Relaxed structures: VRu

In VRu, one V atom in 16 was replaced by K, Sr or Y. All runs used one cell of 32 atoms, in which the atoms and the lattice relaxed.

VRu (Pm-3m), relaxed in MS-B86bl (VASP):
{"group": "Pm-3m", "cell": {"a": 2.991}, "sites": [["Ru", "1b", 0.5, 0.5, 0.5], ["V", "1a", 0, 0, 0]]}

K substituting for V in VRu (Pm-3m), 1 in 16, relaxed in r2SCAN (our DFT code):
{"group": "Fm-3m", "cell": {"a": 12.056}, "sites": [["K", "4a", 0, 0, 0], ["Ru", "32f", 0.122, 0.122, 0.378], ["Ru", "32f", 0.1335, 0.1335, 0.1335], ["V", "4b", 0, 0, 0.5], ["V", "8c", 0.25, 0.25, 0.25], ["V", "24d", 0, 0.25, 0.25], ["V", "24e", 0, 0, 0.2521]]}

K substituting for V in VRu (Pm-3m), 1 in 16, relaxed in PBEsol (our DFT code):
{"group": "Fm-3m", "cell": {"a": 11.979}, "sites": [["K", "4a", 0, 0, 0], ["Ru", "32f", 0.1222, 0.1222, 0.3778], ["Ru", "32f", 0.1324, 0.1324, 0.1324], ["V", "4b", 0, 0, 0.5], ["V", "8c", 0.25, 0.25, 0.25], ["V", "24d", 0, 0.25, 0.25], ["V", "24e", 0, 0, 0.2519]]}

K substituting for V in VRu (Pm-3m), 1 in 16, relaxed in MS-B86bl (VASP):
{"group": "Fm-3m", "cell": {"a": 12.074}, "sites": [["K", "4a", 0, 0, 0], ["Ru", "32f", 0.122, 0.122, 0.378], ["Ru", "32f", 0.1337, 0.1337, 0.1337], ["V", "4b", 0, 0, 0.5], ["V", "8c", 0.25, 0.25, 0.25], ["V", "24d", 0, 0.25, 0.25], ["V", "24e", 0, 0, 0.251]]}

K substituting for V in VRu (Pm-3m), 1 in 16, relaxed in HSE06 (our DFT code):
{"group": "Fm-3m", "cell": {"a": 12.012}, "sites": [["K", "4a", 0, 0, 0], ["Ru", "32f", 0.1204, 0.1204, 0.3796], ["Ru", "32f", 0.1355, 0.1355, 0.1355], ["V", "4b", 0, 0, 0.5], ["V", "8c", 0.25, 0.25, 0.25], ["V", "24d", 0, 0.25, 0.25], ["V", "24e", 0, 0, 0.2478]]}

Sr substituting for V in VRu (Pm-3m), 1 in 16, relaxed in r2SCAN (our DFT code):
{"group": "Fm-3m", "cell": {"a": 12.099}, "sites": [["Ru", "32f", 0.1241, 0.1241, 0.3759], ["Ru", "32f", 0.1349, 0.1349, 0.1349], ["Sr", "4a", 0, 0, 0], ["V", "4b", 0, 0, 0.5], ["V", "8c", 0.25, 0.25, 0.25], ["V", "24d", 0, 0.25, 0.25], ["V", "24e", 0, 0, 0.2587]]}

Sr substituting for V in VRu (Pm-3m), 1 in 16, relaxed in PBEsol (our DFT code):
{"group": "Fm-3m", "cell": {"a": 12.02}, "sites": [["Ru", "32f", 0.1235, 0.1235, 0.3765], ["Ru", "32f", 0.1339, 0.1339, 0.1339], ["Sr", "4a", 0, 0, 0], ["V", "4b", 0, 0, 0.5], ["V", "8c", 0.25, 0.25, 0.25], ["V", "24d", 0, 0.25, 0.25], ["V", "24e", 0, 0, 0.2561]]}

Sr substituting for V in VRu (Pm-3m), 1 in 16, relaxed in MS-B86bl (VASP):
{"group": "Fm-3m", "cell": {"a": 12.106}, "sites": [["Ru", "32f", 0.1241, 0.1241, 0.3759], ["Ru", "32f", 0.1346, 0.1346, 0.1346], ["Sr", "4a", 0, 0, 0], ["V", "4b", 0, 0, 0.5], ["V", "8c", 0.25, 0.25, 0.25], ["V", "24d", 0, 0.25, 0.25], ["V", "24e", 0, 0, 0.2565]]}

Sr substituting for V in VRu (Pm-3m), 1 in 16, relaxed in HSE06 (our DFT code):
{"group": "Fm-3m", "cell": {"a": 12.048}, "sites": [["Ru", "32f", 0.1252, 0.1252, 0.3748], ["Ru", "32f", 0.1358, 0.1358, 0.1358], ["Sr", "4a", 0, 0, 0], ["V", "4b", 0, 0, 0.5], ["V", "8c", 0.25, 0.25, 0.25], ["V", "24d", 0, 0.25, 0.25], ["V", "24e", 0, 0, 0.2619]]}

Y substituting for V in VRu (Pm-3m), 1 in 16, relaxed in r2SCAN (our DFT code):
{"group": "Fm-3m", "cell": {"a": 12.059}, "sites": [["Ru", "32f", 0.1237, 0.1237, 0.3763], ["Ru", "32f", 0.1324, 0.1324, 0.1324], ["V", "4b", 0, 0, 0.5], ["V", "8c", 0.25, 0.25, 0.25], ["V", "24d", 0, 0.25, 0.25], ["V", "24e", 0, 0, 0.2548], ["Y", "4a", 0, 0, 0]]}

Y substituting for V in VRu (Pm-3m), 1 in 16, relaxed in PBEsol (our DFT code):
{"group": "Fm-3m", "cell": {"a": 11.989}, "sites": [["Ru", "32f", 0.1235, 0.1235, 0.3765], ["Ru", "32f", 0.132, 0.132, 0.132], ["V", "4b", 0, 0, 0.5], ["V", "8c", 0.25, 0.25, 0.25], ["V", "24d", 0, 0.25, 0.25], ["V", "24e", 0, 0, 0.2537], ["Y", "4a", 0, 0, 0]]}

Y substituting for V in VRu (Pm-3m), 1 in 16, relaxed in MS-B86bl (VASP):
{"group": "Fm-3m", "cell": {"a": 12.07}, "sites": [["Ru", "32f", 0.1241, 0.1241, 0.3759], ["Ru", "32f", 0.1323, 0.1323, 0.1323], ["V", "4b", 0, 0, 0.5], ["V", "8c", 0.25, 0.25, 0.25], ["V", "24d", 0, 0.25, 0.25], ["V", "24e", 0, 0, 0.2547], ["Y", "4a", 0, 0, 0]]}

Y substituting for V in VRu (Pm-3m), 1 in 16, relaxed in HSE06 (our DFT code):
{"group": "Fm-3m", "cell": {"a": 12.009}, "sites": [["Ru", "32f", 0.1212, 0.1212, 0.3788], ["Ru", "32f", 0.1338, 0.1338, 0.1338], ["V", "4b", 0, 0, 0.5], ["V", "8c", 0.25, 0.25, 0.25], ["V", "24d", 0, 0.25, 0.25], ["V", "24e", 0, 0, 0.2494], ["Y", "4a", 0, 0, 0]]}
